Crystal record: CrCdAlF6 (P312)

This crystal was derived from MoZnInF6 (P312) by replacing Zn by Cd, then replacing Mo by Cr, then replacing In by Al.

HSE06: hybrid DFT (our DFT code), gave the structure
r2SCAN: meta-GGA DFT (our DFT code), relaxed for itself

Computing times, on virtual CPUs of a shared AMD EPYC server
Method | k-points | One run
HSE06 (our DFT code) | 5×5×4 | 54 s on 4 CPUs
r2SCAN (our DFT code) | 5×5×4 | 52 s on 1 CPU
r2SCAN+SOC (VASP) | 5×5×4 | not given
r2SCAN+rVV10 (our DFT code) | 5×5×4 | 30 s on 1 CPU
TASK (VASP) | 5×5×4 | not given
DD-RSH-CAM (VASP) | 3×3×3 | not given
PBEsol+DMFT (w2dynamics) | 6×8×8 | not given
One run is the wall time to compute the 9-atom cell from scratch, at fixed geometry with those k-points, plus any analysis of its bands, orbitals and charges, which differs between methods. One run of DD-RSH-CAM (VASP) leaves out the run for its permittivity. DMFT's k-points and times are for primitive cells, which can have fewer atoms, and one run covers its bands and all the iterations of its loop.

A machine-learned potential finds that this structure, once disturbed, distorts and gains at least 380 meV per atom. Bulk CrCdAlF6 was computed with parallel spins. At its relaxed geometry under PBEsol, one antiparallel start ends within 15 meV per magnetic atom, so the true order is left open.

Band gap (eV): HSE06 gives 3.40, r2SCAN gives 1.92
Formation energy (eV/atom): HSE06 gives −2.376, r2SCAN gives −2.422
Spin moment per atom (μB): HSE06 gives 0.33, r2SCAN gives 0.33
Volume per atom (Å³): HSE06 gives 16.40, r2SCAN gives 15.74

In our DFT code, PBEsol gives a band gap of 0.92 eV (while in GPAW it gives 0.69 eV). The machine-learned potential SevenNet-l3i5 disagrees on the volume per atom, giving 12.84 Å³. The hybrid DD-RSH-CAM in the program VASP disagrees on the band gap, giving 5.26 eV. Local-orbital LDA in the program CP2K has no result, as it didn't converge within the allowed steps. Dynamical mean-field theory (PBEsol+DMFT in w2dynamics; U = 5.7 eV and J = 0.7 eV on Cr d; a static U of 12 eV on F p) describes the paramagnet at 600 K. Such results depend on U and J, and a gap is typically 0.6 eV off. The paramagnet is an insulator, whose states are 1% Cr d just below the gap and 86% just above. It has a gap of about 2.5 eV and unscreened d moments of up to 2.9 μB.

At 0 K, HSE06 finds it unstable, with imaginary vibration at the zone centre (down to 60i cm⁻¹).

The crystal is trigonal (P312). Its primitive cell in JSON:
{"lattice_angstrom": [[5.6306, 0.0, 0.0], [-2.8153, 4.8762, 0.0], [0.0, 0.0, 5.3774]], "species": ["F", "F", "F", "F", "F", "F", "Cd", "Cr", "Al"], "fractional": [[0.3766, 0.0569, 0.1981], [0.9431, 0.3196, 0.1981], [0.6804, 0.6234, 0.1981], [0.9431, 0.6234, 0.8019], [0.6804, 0.0569, 0.8019], [0.3766, 0.3196, 0.8019], [0.0, 0.0, 0.0], [0.6667, 0.3333, 0.0], [0.3333, 0.6667, 0.5]]}